Monoclinic TaNb2Bi3 from first principles

This crystal was derived from TaNb2P3 (Cm; itself made from NbP by substitution) by replacing P by Bi.

How was it computed?
Structure relaxed by PBE in a DFT program. Also run on that structure: the hybrid PBE0+D3(BJ). Relaxed separately: the machine-learned potential PET-OMat-S+D3(BJ).

Computing times, on virtual CPUs of a shared Intel Xeon (Granite Rapids) server
Method | k-points | One run
PBE | 7×7×2 | 4.5 min on 1 CPU
r2SCAN | 7×7×2 | 2.5 min on 1 CPU
PBE0+D3(BJ) | 4×4×1 | 9 min on 2 CPUs
PET-OMat-S+D3(BJ) | n/a | under 1 s on 1 CPU
One run is the wall time to compute the 12-atom cell from scratch, at fixed geometry with those k-points, plus any analysis of its bands, orbitals and charges, which differs between methods.

The PBE0+D3(BJ) k-mesh misses a band edge, which was reached by a step of 0.11 eV along the PBE bands. Spin-orbit coupling is left out of the properties listed below, though the crystal holds Bi.

Where are the atoms?
The crystal is monoclinic (Cm). Its primitive cell in POSCAR format:
TaNb2Bi3
1.0
0 -3.844 0
-6.5592 1.922 0.1
3.2488 0 -11.1292
Bi Nb Ta
6 4 2
Direct
0.0801 0.1602 0.0264
0.8307 0.6615 0.1098
0.081 0.1619 0.3605
0.8306 0.6613 0.4435
0.0804 0.1608 0.6935
0.8303 0.6607 0.7774
0.5029 0.0059 0.1682
0.5025 0.0049 0.5007
0.5022 0.0044 0.8335
0.2514 0.5029 0.9172
0.2516 0.5033 0.2499
0.252 0.504 0.5847

What does the calculation predict?
Property | PBE | PBE0+D3(BJ) | PET-OMat-S+D3(BJ)
Band gap (eV) | 0.00 | 0.45 | n/a
Formation energy (eV/atom) | 0.390 | n/a | 0.411
Volume per atom (Å³) | 23.28 | n/a | 22.49
Bulk modulus (GPa) | 111 | n/a | 125
Highest TO phonon at Γ (cm⁻¹) | 202 | n/a | 215

It has no band gap in PBE.

What is known of its stability?
At 0 K, PBE finds no imaginary vibration at the zone centre. In PBE it is unstable against its elements.